Orthorhombic Hf4Ru3Co from first principles

This crystal was derived from Hf4Fe3Co (Pmmm) by replacing Fe by Ru.

Method
PBEsol: plane-wave DFT (VASP), gave the structure
PET-OMat-S: machine-learned potential, relaxed for itself
r2SCAN: meta-GGA DFT (VASP), at the PBEsol geometry

Computing times, on virtual CPUs of a shared Intel Xeon server
Method | k-points | One run
PBEsol (VASP) | 13×9×5 | not given
r2SCAN (VASP) | 13×9×5 | not given
PET-OMat-S | n/a | under 1 s on 1 CPU
PBEsol+DMFT (w2dynamics) | 12×8×4 | 10 min on 16 CPUs
One run is the wall time to compute the 8-atom cell from scratch, at fixed geometry with those k-points, plus any analysis of its bands, orbitals and charges, which differs between methods. DMFT's k-points and times are for primitive cells, which can have fewer atoms, and one run covers its bands and all the iterations of its loop.

The anisotropy is the energy with the spins across an axis, as a mean over such directions, less that with them along it. Here that axis is the orthorhombic axis of 8.99 Å. It is the spin-orbit part alone, with no dipolar or shape energy, for a perfectly ordered crystal at 0 K, from the magnetic force theorem on a finer k-mesh than the one listed (in the first method, 20×14×7). In tests on 17 metals, PBEsol gave the measured sign for 16, but came within a factor of two for only 10. The spins were started parallel, and another order may lie lower.

Properties
Method | Formation energy (eV/atom) | Spin moment per atom (μB) | Volume per atom (Å³) | Magnetocrystalline anisotropy (positive for an easy axis), in meV/atom
PBEsol | −0.673 | 0.08 | 16.11 | 0.002
PET-OMat-S | −0.680 | n/a | 16.77 | n/a
r2SCAN | n/a | 0.15 | n/a | n/a

It has no band gap in PBEsol, and the states at the Fermi level are mainly Co d, Hf d and Ru d. Dynamical mean-field theory (PBEsol+DMFT in w2dynamics; U = 7.3 eV and J = 0.88 eV on Co d; U = 4.7 eV and J = 0.62 eV on Ru d) describes the paramagnet at 600 K. Such results depend on U and J. The paramagnet is a metal whose quasiparticles are damped, so its mass enhancement is rough. It has a mass enhancement of 1.5 and no large unscreened d moment.

Stability
At 0 K, PET-OMat-S finds no imaginary vibration in a supercell of 64 atoms.

Structure
The crystal is orthorhombic, Pmmm (No. 47), with a = 3.186 Å, b = 4.502 Å, c = 8.988 Å. Its sites are Ru 1f (1/2, 1/2, 0), 2s (1/2, 0, 0.252); Co 1h (1/2, 1/2, 1/2); Hf 1a (0, 0, 0), 1c (0, 0, 1/2), 2r (0, 1/2, 0.255).